Orthorhombic NbMo from first principles

NbMo was modelled from TiMo (Cmme; itself made from Mo by substitution) by replacing Ti by Nb.

The geometry is from r2SCAN (VASP, 450 eV cutoff) under symmetry constraints. Values from PBEsol (VASP) and the machine-learned potential PET-MAD-S 1.6 follow a separate relaxation.

Computing times, on virtual CPUs of a shared server
Method | k-points | One run
r2SCAN (VASP) | 16×16×5 | not given
r2SCAN (GPAW) | 16×16×5 | 2.3 min on 8 CPUs
PBEsol (VASP) | 16×16×5 | not given
TPSS (VASP) | 16×16×5 | not given
PET-MAD-S 1.6 | n/a | under 1 s on 1 CPU
One run is the wall time to compute the 4-atom cell from scratch, at fixed geometry with those k-points, plus any analysis of its bands, orbitals and charges, which differs between methods.

The thermal expansion is from quasi-harmonic theory to first order, for the perfect crystal. Against 85 measured crystals, PBEsol's mean coefficient was typically 8% off in insulators and 12% in metals, mostly too low, and one time in ten a quarter off or more. The phonons were computed in supercells, with k-meshes of their own and a smearing of 0.3 eV. The heat capacity is that of harmonic phonons and any free electrons at the static lattice, with the work of expansion. Against 97 measured crystals, PBEsol's heat capacity was typically 1.5% off, and one time in ten 5% or more.

data_NbMo
_symmetry_space_group_name_H-M 'Cmme'
_symmetry_Int_Tables_number 67
_cell_length_a 3.208
_cell_length_b 4.584
_cell_length_c 9.101
_cell_angle_alpha 90
_cell_angle_beta 90
_cell_angle_gamma 90
loop_
_atom_site_label
_atom_site_fract_x
_atom_site_fract_y
_atom_site_fract_z
Nb1 0 0.25 0.367
Mo1 0 0.75 0.118

Method | Formation energy (eV/atom) | Volume per atom (Å³) | Mean linear thermal expansion coefficient at 300 K (10⁻⁶/K) | Heat capacity at constant pressure at 300 K (J/(K·mol of atoms))
r2SCAN | −0.062 | 16.73 | n/a | n/a
PBEsol | −0.063 | 16.32 | 5.71 | 23.9
PET-MAD-S 1.6 | −0.035 | 16.89 | n/a | n/a

It has no band gap in r2SCAN, and the states at the Fermi level are mainly Nb d and Mo d.

A sample of this composition has been made, with a cell that fits Im-3m (Goud, 2023).

At 0 K, PBEsol finds no imaginary vibration at the zone centre.